Relaxed structures from a DFT study of Sb on As's site in As2Se3 (C2/m)

They can include metastable forms and reference structures, such as a clean host or a free molecule. Learned potentials proposed many of the starting structures, and made any amorphous part.

A periodic cell (As19SbSe30), relaxed in r2SCAN+rVV10:
50
Lattice="-0.8078 0 9.4708 6.8407 -9.333 0.0162 6.8407 9.333 0.0162" pbc="T T T"
Se 5.018 -5.591 0.305
Se 5.018 -1.855 0.336
Se 11.876 0.006 0.331
Se 5.019 1.863 0.333
Se 5.021 5.599 0.303
As 9.541 -3.72 1.321
As 2.686 -1.86 1.341
As 9.553 0.006 1.327
As 2.68 1.87 1.335
As 9.536 3.727 1.316
Se 7.028 -7.35 2.679
Se 7.068 -3.678 2.699
Se 7.085 0.002 2.727
Se 7.062 3.684 2.694
Se 7.026 7.358 2.679
Se 3.425 -3.747 3.205
Se 10.305 -1.858 3.223
Se 3.492 0.001 3.191
Se 10.302 1.866 3.22
Se 3.432 3.751 3.207
As 8.004 5.549 4.049
As 8.014 -5.544 4.052
As 8.061 -1.852 4.085
As 8.058 1.858 4.08
Sb 1.116 0.003 4.224
As 4.835 -5.584 5.42
As 4.826 -1.862 5.408
As 4.831 1.868 5.409
As 4.828 5.59 5.413
As 11.67 0.004 5.471
Se 9.443 -3.734 6.304
Se 2.588 -1.859 6.281
Se 9.413 0.005 6.307
Se 2.591 1.864 6.28
Se 9.445 3.74 6.305
Se 5.817 -7.45 6.786
Se 5.828 -3.719 6.756
Se 5.808 0.002 6.762
Se 5.824 3.726 6.756
Se 5.813 7.456 6.781
As 3.354 -3.728 8.19
As 10.186 -1.859 8.181
As 3.346 0.003 8.193
As 10.186 1.867 8.175
As 3.356 3.73 8.191
Se 7.872 -5.59 9.176
Se 7.871 -1.855 9.181
Se 1.021 0.005 9.182
Se 7.87 1.855 9.178
Se 7.872 5.594 9.174

A periodic cell (As19SbSe30, charge -2), relaxed in r2SCAN+rVV10:
50
Lattice="-0.8078 0 9.4708 6.8407 -9.333 0.0162 6.8407 9.333 0.0162" pbc="T T T"
Se 5.079 -5.595 0.225
Se 5.074 -1.861 0.246
Se 11.92 0.004 0.239
Se 5.077 1.87 0.245
Se 5.081 5.603 0.223
As 9.526 -3.713 1.316
As 9.538 0.003 1.342
As 2.673 1.854 1.349
As 9.525 3.721 1.317
As 2.674 -1.851 1.353
Se 7.081 -7.34 2.762
Se 7.122 -3.672 2.801
Se 7.136 0.002 2.848
Se 7.119 3.676 2.797
Se 7.078 7.346 2.761
Se 3.476 -3.735 3.226
Se 10.368 -1.857 3.227
Se 3.516 0.002 3.157
Se 10.366 1.864 3.225
Se 3.479 3.739 3.227
As 8.063 -5.54 4.155
As 8.141 -1.846 4.208
As 8.138 1.85 4.207
As 8.059 5.544 4.151
Sb 1.149 0.001 4.377
As 4.79 -5.582 5.296
As 4.796 -1.853 5.278
As 11.665 0.003 5.305
As 4.795 1.859 5.275
As 4.784 5.587 5.29
Se 9.421 -3.734 6.287
Se 2.572 -1.873 6.283
Se 9.401 0.004 6.309
Se 2.571 1.879 6.282
Se 9.425 3.741 6.288
Se 5.782 -3.709 6.646
Se 5.786 0.003 6.648
Se 5.781 3.715 6.64
Se 5.777 -7.465 6.671
Se 5.775 7.472 6.668
As 10.234 -1.862 8.144
As 10.232 1.867 8.143
As 3.399 -3.73 8.194
As 3.396 0.004 8.16
As 3.4 3.734 8.193
Se 7.855 -5.578 9.245
Se 7.855 5.582 9.244
Se 7.846 -1.858 9.266
Se 0.996 0.001 9.263
Se 7.847 1.86 9.266

A periodic cell (As19SbSe30), relaxed in r2SCAN+rVV10:
50
Lattice="-0.8078 0 9.4708 6.8407 -9.333 0.0162 6.8407 9.333 0.0162" pbc="T T T"
Se 5.005 -5.636 0.3
Se 11.852 0 0.331
Se 5.009 5.638 0.3
Se 5.037 -1.982 0.43
Se 5.038 1.984 0.424
As 9.509 -3.714 1.323
As 9.525 0.001 1.323
As 9.502 3.712 1.326
As 2.681 -1.895 1.357
As 2.677 1.894 1.354
Se 7.079 -7.464 2.746
Se 7.076 -3.735 2.719
Se 7.071 -0.001 2.709
Se 7.069 3.733 2.715
Se 7.074 7.464 2.752
Se 3.417 -3.764 3.218
Se 10.291 -1.858 3.205
Se 3.453 -0.003 3.209
Se 10.286 1.857 3.203
Se 3.423 3.759 3.219
As 8.032 -5.585 4.102
As 8.056 -1.858 4.07
As 1.224 -0.002 4.096
As 8.05 1.855 4.067
As 8.027 5.583 4.104
As 4.834 -5.614 5.426
As 4.836 -1.92 5.352
As 11.672 0.001 5.428
As 4.838 1.92 5.353
As 4.828 5.613 5.421
Se 2.597 -1.916 6.219
Se 2.601 1.916 6.224
Se 9.434 -3.726 6.305
Se 9.421 0.001 6.257
Se 9.437 3.726 6.309
Se 5.891 -0.002 6.6
Se 5.813 -7.477 6.78
Se 5.817 -3.747 6.76
Se 5.817 3.745 6.759
Se 5.811 7.478 6.774
As 3.358 -3.773 8.207
As 10.178 -1.853 8.178
Sb 3.416 -0.001 8.158
As 10.175 1.852 8.178
As 3.363 3.767 8.205
Se 7.861 -5.597 9.189
Se 7.847 -1.862 9.176
Se 0.951 0 9.249
Se 7.843 1.855 9.174
Se 7.859 5.592 9.19

A periodic cell (As19SbSe30, charge +2), relaxed in r2SCAN+rVV10:
50
Lattice="-0.8078 0 9.4708 6.8407 -9.333 0.0162 6.8407 9.333 0.0162" pbc="T T T"
Se 5.042 -5.619 0.323
Se 11.848 0.004 0.327
Se 5.043 5.619 0.321
Se 5.071 -1.891 0.352
Se 5.072 1.889 0.351
As 9.525 -3.696 1.313
As 9.533 0.001 1.339
As 2.676 1.908 1.349
As 9.522 3.696 1.313
As 2.678 -1.912 1.354
Se 7.081 -7.463 2.623
Se 7.079 7.461 2.624
Se 7.057 -3.723 2.672
Se 7.064 -0.002 2.712
Se 7.054 3.722 2.669
Se 3.4 -3.724 3.218
Se 10.27 -1.884 3.238
Se 3.403 -0.002 3.216
Se 10.266 1.883 3.236
Se 3.404 3.719 3.223
As 7.978 -5.604 4.043
As 1.156 -0.001 4.019
As 7.974 5.6 4.043
As 8.021 -1.869 4.071
As 8.015 1.866 4.068
As 4.882 -5.628 5.44
As 4.848 -1.924 5.361
As 11.703 0.002 5.44
As 4.842 1.923 5.359
As 4.876 5.632 5.434
Se 9.472 -3.756 6.326
Se 2.614 -1.873 6.295
Se 9.472 0.001 6.319
Se 2.608 1.87 6.296
Se 9.475 3.758 6.325
Se 5.822 -7.479 6.812
Se 5.838 -3.724 6.772
Se 5.744 -0.003 6.753
Se 5.835 3.723 6.765
Se 5.822 7.48 6.806
As 3.382 -3.817 8.211
As 10.199 -1.85 8.185
Sb 3.33 -0.001 8.165
As 10.197 1.851 8.183
As 3.386 3.811 8.21
Se 7.875 -5.575 9.196
Se 7.864 -1.853 9.193
Se 0.911 -0.001 9.229
Se 7.861 1.846 9.192
Se 7.872 5.573 9.192

A periodic cell (As19SbSe30, charge -2), relaxed in r2SCAN+rVV10:
50
Lattice="-0.8078 0 9.4708 6.8407 -9.333 0.0162 6.8407 9.333 0.0162" pbc="T T T"
Se 5.044 -5.63 0.219
Se 5.045 5.633 0.219
Se 5.078 -2.01 0.341
Se 11.87 0.001 0.251
Se 5.076 2.013 0.341
As 9.439 -3.711 1.32
As 9.478 0.001 1.313
As 9.438 3.713 1.32
As 2.632 -1.898 1.362
As 2.631 1.899 1.363
Se 7.107 -7.462 2.845
Se 7.083 -3.724 2.832
Se 7.102 0 2.802
Se 7.082 3.724 2.832
Se 7.108 7.462 2.844
Se 3.445 -3.76 3.217
Se 10.302 -1.857 3.201
Se 3.483 -0.001 3.205
Se 10.301 1.857 3.201
Se 3.444 3.76 3.217
As 8.059 -5.578 4.211
As 8.087 -1.854 4.187
As 1.276 -0.001 4.214
As 8.086 1.853 4.186
As 8.059 5.577 4.211
As 4.776 -1.907 5.234
As 4.776 1.91 5.234
As 4.78 -5.61 5.285
As 11.621 0 5.284
As 4.78 5.611 5.286
Se 2.543 -1.918 6.199
Se 9.389 0 6.242
Se 2.542 1.919 6.2
Se 9.396 -3.719 6.274
Se 9.396 3.72 6.275
Se 5.83 0.001 6.55
Se 5.775 -3.741 6.631
Se 5.775 3.741 6.631
Se 5.757 -7.481 6.656
Se 5.757 7.482 6.656
Sb 3.389 0 8.15
As 3.401 -3.781 8.197
As 10.197 -1.864 8.154
As 10.197 1.864 8.152
As 3.4 3.781 8.197
Se 7.782 -1.873 9.237
Se 7.783 1.871 9.237
Se 7.796 -5.592 9.273
Se 0.881 -0.001 9.32
Se 7.796 5.59 9.272

A periodic cell (As19SbSe30, charge +1, atomic moments summing to 0.7 μB), relaxed in r2SCAN+rVV10:
50
Lattice="-0.8078 0 9.4708 6.8407 -9.333 0.0162 6.8407 9.333 0.0162" pbc="T T T"
Se 5.019 -5.627 0.314
Se 11.854 0.001 0.34
Se 5.021 5.628 0.312
Se 5.051 -1.936 0.392
Se 5.05 1.936 0.39
As 9.517 -3.709 1.323
As 9.535 0.002 1.331
As 9.515 3.707 1.323
As 2.679 -1.905 1.362
As 2.678 1.903 1.36
Se 7.066 -7.464 2.685
Se 7.054 -3.73 2.688
Se 7.06 -0.002 2.714
Se 7.051 3.728 2.685
Se 7.065 7.463 2.686
Se 3.409 -3.749 3.219
Se 10.283 -1.868 3.226
Se 3.435 -0.002 3.22
Se 10.28 1.867 3.224
Se 3.413 3.745 3.223
As 8 -5.592 4.062
As 8.036 -1.866 4.061
As 1.191 -0.001 4.052
As 8.031 1.863 4.058
As 7.996 5.589 4.062
As 4.861 -5.617 5.43
As 4.85 -1.928 5.354
As 11.689 0 5.437
As 4.846 1.927 5.353
As 4.857 5.618 5.427
Se 9.459 -3.735 6.322
Se 2.613 -1.896 6.254
Se 9.447 0 6.288
Se 2.611 1.894 6.256
Se 9.461 3.735 6.323
Se 5.808 -0.002 6.665
Se 5.817 -7.472 6.792
Se 5.833 -3.738 6.771
Se 5.831 3.736 6.767
Se 5.817 7.473 6.788
As 3.377 -3.789 8.207
As 10.189 -1.848 8.18
Sb 3.358 -0.001 8.162
As 10.188 1.847 8.179
As 3.38 3.787 8.207
Se 7.873 -5.587 9.193
Se 7.859 -1.861 9.185
Se 7.857 1.855 9.183
Se 7.871 5.584 9.192
Se 0.925 0 9.251

A periodic cell (As39SbSe60), relaxed in r2SCAN+rVV10:
100
Lattice="-13.6814 0 -0.0324 -6.0329 9.333 -9.487 -6.0329 -9.333 -9.487" pbc="T T T"
Se -13.878 -0.001 -18.638
As -16.217 0.004 -17.665
Se -11.888 -1.986 -16.289
Se -18.678 0 -16.254
Se -11.888 1.99 -16.286
Se -15.439 -1.872 -15.807
Se -22.233 -0.001 -15.838
Se -15.439 1.871 -15.807
As -10.887 -3.782 -14.903
As -17.677 -1.864 -14.88
As -17.677 1.866 -14.881
As -10.885 3.786 -14.9
Sb -10.905 0.002 -14.67
As -14.109 -3.746 -13.605
As -20.947 -1.875 -13.638
As -14.122 -0.002 -13.595
As -20.948 1.87 -13.64
As -14.108 3.741 -13.605
Se -16.345 -3.736 -12.679
Se -9.505 -1.892 -12.674
Se -16.357 -0.001 -12.674
Se -9.506 1.891 -12.677
Se -16.343 3.734 -12.679
Se -9.497 -5.61 -12.645
Se -9.497 5.608 -12.644
Se -19.942 -3.734 -12.251
Se -19.955 -0.002 -12.269
Se -19.944 3.731 -12.252
Se -13.1 -5.607 -12.232
Se -13.112 -1.872 -12.227
Se -13.111 1.87 -12.226
Se -13.099 5.603 -12.231
As -8.72 -7.477 -10.795
As -15.57 -5.614 -10.805
As -8.715 -3.769 -10.772
As -15.576 -1.875 -10.809
As -8.731 -0.004 -10.793
As -15.576 1.868 -10.809
As -8.714 3.76 -10.77
As -15.57 5.607 -10.806
As -8.719 7.469 -10.796
Se -11.057 -7.472 -9.815
Se -17.901 -5.597 -9.839
Se -11.066 -3.742 -9.815
Se -17.911 -1.863 -9.843
Se -11.071 0 -9.822
Se -17.909 1.862 -9.843
Se -11.066 3.74 -9.816
Se -17.901 5.595 -9.839
Se -11.056 7.471 -9.814
Se -14.706 -7.463 -9.172
Se -7.853 -5.586 -9.162
Se -14.697 -3.731 -9.181
Se -7.861 -1.857 -9.169
Se -14.696 -0.001 -9.183
Se -7.86 1.857 -9.168
Se -14.697 3.729 -9.18
Se -7.853 5.584 -9.163
Se -14.705 7.463 -9.173
As -17.052 -7.461 -8.177
As -10.202 -5.599 -8.181
As -17.034 -3.725 -8.216
As -10.201 -1.865 -8.19
As -17.029 0.003 -8.213
As -10.2 1.87 -8.19
As -17.033 3.734 -8.216
As -10.203 5.603 -8.181
As -17.054 7.467 -8.175
Se -12.652 -5.6 -6.767
Se -5.828 -3.681 -6.775
Se -12.658 -1.866 -6.765
Se -5.82 0.001 -6.756
Se -12.658 1.867 -6.765
Se -5.827 3.682 -6.775
Se -12.652 5.601 -6.766
Se -16.272 -5.58 -6.34
Se -9.417 -3.728 -6.324
Se -16.26 -1.859 -6.338
Se -9.421 -0.001 -6.324
Se -16.26 1.858 -6.338
Se -9.416 3.727 -6.323
Se -16.273 5.579 -6.341
As -11.65 -3.729 -5.39
As -4.82 -1.851 -5.383
As -11.654 0.001 -5.391
As -4.819 1.854 -5.383
As -11.65 3.731 -5.389
As -14.915 -3.73 -4.128
As -8.077 -1.862 -4.104
As -14.908 -0.002 -4.127
As -8.078 1.858 -4.105
As -14.914 3.727 -4.127
Se -10.317 -1.868 -3.182
Se -3.463 -0.001 -3.155
Se -10.317 1.866 -3.183
Se -13.899 -1.867 -2.759
Se -13.9 1.864 -2.759
Se -7.066 -0.002 -2.735
As -9.541 -0.004 -1.298
Se -11.879 -0.001 -0.329

A periodic cell (As19SbSe30), relaxed in HSE06:
50
Lattice="-0.8078 0 9.4708 6.8407 -9.333 0.0162 6.8407 9.333 0.0162" pbc="T T T"
Se 4.994 -5.594 0.288
Se 4.99 -1.86 0.31
Se 11.853 0.004 0.308
Se 4.991 1.869 0.307
Se 4.995 5.604 0.287
As 9.552 -3.718 1.327
As 2.7 -1.863 1.344
As 9.573 0.006 1.327
As 2.696 1.873 1.338
As 9.549 3.727 1.322
Se 7.059 -7.339 2.694
Se 7.095 -3.676 2.714
Se 7.109 0.002 2.733
Se 7.09 3.683 2.709
Se 7.055 7.346 2.694
Se 3.43 -3.745 3.201
Se 10.31 -1.861 3.214
Se 3.484 0.001 3.182
Se 10.307 1.868 3.212
Se 3.436 3.75 3.203
As 8.025 5.547 4.048
As 8.032 -5.541 4.051
As 8.081 -1.847 4.075
As 8.077 1.853 4.071
Sb 1.138 0.002 4.246
As 4.819 -5.587 5.425
As 4.812 -1.863 5.41
As 4.815 1.869 5.411
As 4.813 5.594 5.42
As 11.658 0.003 5.45
Se 9.437 -3.729 6.308
Se 2.587 -1.875 6.283
Se 9.43 0.005 6.308
Se 2.588 1.881 6.282
Se 9.441 3.737 6.31
Se 5.795 -3.719 6.747
Se 5.782 0.002 6.742
Se 5.793 3.727 6.746
Se 5.791 -7.461 6.763
Se 5.79 7.466 6.76
As 3.336 -3.744 8.197
As 10.169 -1.861 8.176
As 3.324 0.002 8.192
As 10.168 1.867 8.173
As 3.338 3.747 8.197
Se 7.895 -5.584 9.204
Se 7.893 -1.856 9.202
Se 1.04 0.003 9.205
Se 7.891 1.858 9.2
Se 7.894 5.588 9.201

A periodic cell (As19SbSe30), relaxed in DD-RSH-CAM:
50
Lattice="-0.8078 0 9.4708 6.8407 -9.333 0.0162 6.8407 9.333 0.0162" pbc="T T T"
Se 5 -5.596 0.286
Se 4.998 -1.86 0.31
Se 11.86 0.004 0.308
Se 4.999 1.869 0.307
Se 5.002 5.604 0.285
As 9.548 -3.719 1.328
As 2.696 -1.863 1.345
As 9.568 0.006 1.33
As 2.691 1.872 1.34
As 9.545 3.727 1.324
Se 7.06 -7.34 2.691
Se 7.098 -3.676 2.713
Se 7.112 0.002 2.734
Se 7.093 3.682 2.708
Se 7.057 7.347 2.691
Se 3.436 -3.745 3.207
Se 10.317 -1.86 3.22
Se 3.492 0.001 3.188
Se 10.314 1.867 3.217
Se 3.442 3.75 3.208
As 8.032 -5.542 4.06
As 8.082 -1.847 4.087
As 8.079 1.854 4.083
As 8.025 5.548 4.056
Sb 1.136 0.002 4.257
As 4.818 -5.586 5.415
As 4.811 -1.863 5.399
As 11.656 0.003 5.444
As 4.814 1.869 5.4
As 4.811 5.593 5.41
Se 9.431 -3.731 6.303
Se 2.581 -1.875 6.28
Se 9.42 0.005 6.303
Se 2.583 1.88 6.279
Se 9.434 3.738 6.305
Se 5.792 -3.719 6.748
Se 5.779 0.002 6.744
Se 5.79 3.726 6.747
Se 5.788 -7.459 6.765
Se 5.786 7.465 6.762
As 3.342 -3.742 8.194
As 10.174 -1.86 8.174
As 3.33 0.002 8.19
As 10.174 1.866 8.17
As 3.344 3.745 8.194
Se 7.889 -5.585 9.204
Se 7.887 -1.856 9.203
Se 1.034 0.004 9.205
Se 7.886 1.857 9.201
Se 7.889 5.59 9.201
